Relaxed structures: BiSbSeTe2

In a sheet of BiSbSeTe2, a fraction x of the Se atoms was replaced by S. Every composition used one cell of 10 atoms with 2 of these sites, and the atoms and the in-plane lattice relaxed.

A sheet of BiSbSeTe2, relaxed in r2SCAN (VASP):
10
Lattice="7.408 0 0 0 4.2605 0 0 0 20.1491" pbc="T T F"
Te 2.53 0 6.496
Te 6.125 2.13 6.491
Sb 3.742 2.13 8.164
Bi 7.402 0 8.303
Se 4.945 0 10.044
Se 1.226 2.13 10.105
Bi 6.177 2.13 11.847
Sb 2.429 0 11.985
Te 0.046 0 13.658
Te 3.641 2.13 13.653

A sheet of BiSbSeTe2, relaxed in SCAN (VASP):
10
Lattice="7.3721 0 0 0 4.2448 0 0 0 20.1491" pbc="T T F"
Te 2.516 0 6.506
Te 6.084 2.122 6.483
Sb 3.707 2.122 8.216
Bi 7.368 0 8.266
Se 4.894 0 10.055
Se 1.247 2.122 10.094
Sb 2.434 0 11.933
Bi 6.145 2.122 11.883
Te 3.625 2.122 13.643
Te 0.057 0 13.666

A sheet of Bi2Sb2SeSTe4, relaxed in r2SCAN (VASP):
10
Lattice="7.3789 0 0 0 4.2382 0 0 0 20.1188" pbc="T T F"
Te 6.091 2.119 6.488
Te 2.542 0 6.566
Sb 3.754 2.119 8.226
Bi 7.336 0 8.319
S 4.993 0 10.014
Se 1.221 2.119 10.091
Bi 6.104 2.119 11.743
Sb 2.419 0 11.953
Te 0.023 0 13.564
Te 3.629 2.119 13.631

A sheet of Bi2Sb2SeSTe4, relaxed in PBE (GPAW):
10
Lattice="7.3856 0 0 0 4.2501 0 0 0 20.1188" pbc="T T F"
Te 6.09 2.125 6.466
Te 2.541 0 6.556
Sb 3.75 2.125 8.249
Bi 7.344 0 8.292
S 4.956 0 10.022
Se 1.246 2.125 10.086
Bi 6.111 2.125 11.767
Sb 2.441 0 11.932
Te 0.032 0 13.58
Te 3.636 2.125 13.644

A sheet of Bi2Sb2SeSTe4, relaxed in SCAN (VASP):
10
Lattice="7.3349 0 0 0 4.222 0 0 0 20.1188" pbc="T T F"
Te 6.045 2.111 6.48
Te 2.521 0 6.577
Bi 7.3 0 8.28
Sb 3.717 2.111 8.286
S 4.894 0 10.035
Se 1.247 2.111 10.078
Bi 6.07 2.111 11.777
Sb 2.438 0 11.895
Te 0.037 0 13.564
Te 3.616 2.111 13.62

A sheet of BiSbSTe2, relaxed in r2SCAN (VASP):
10
Lattice="7.3564 0 0 0 4.2161 0 0 0 20.0363" pbc="T T F"
Te 2.533 0 6.543
Te 6.082 2.108 6.529
Sb 3.737 2.108 8.219
Bi 0 0 8.359
S 4.976 0 9.978
S 1.152 2.108 10.058
Bi 6.127 2.108 11.678
Sb 2.391 0 11.817
Te 0.046 0 13.507
Te 3.595 2.108 13.494

A sheet of BiSbSTe2, relaxed in PBE (GPAW):
10
Lattice="7.348 0 0 0 4.2256 0 0 0 20.0363" pbc="T T F"
Te 2.519 0 6.53
Te 6.067 2.113 6.512
Sb 3.711 2.113 8.248
Bi 0 0 8.332
S 4.918 0 9.988
S 1.203 2.113 10.048
Bi 6.121 2.113 11.704
Sb 2.41 0 11.789
Te 0.053 0 13.525
Te 3.602 2.113 13.506

A sheet of BiSbSTe2, relaxed in SCAN (VASP):
10
Lattice="7.2944 0 0 0 4.199 0 0 0 20.0363" pbc="T T F"
Te 2.495 0 6.545
Te 6.023 2.099 6.524
Bi 0.003 0 8.322
Sb 3.672 2.099 8.274
S 4.856 0 9.998
S 1.22 2.099 10.038
Bi 6.073 2.099 11.715
Sb 2.404 0 11.762
Te 0.053 0 13.512
Te 3.581 2.099 13.492
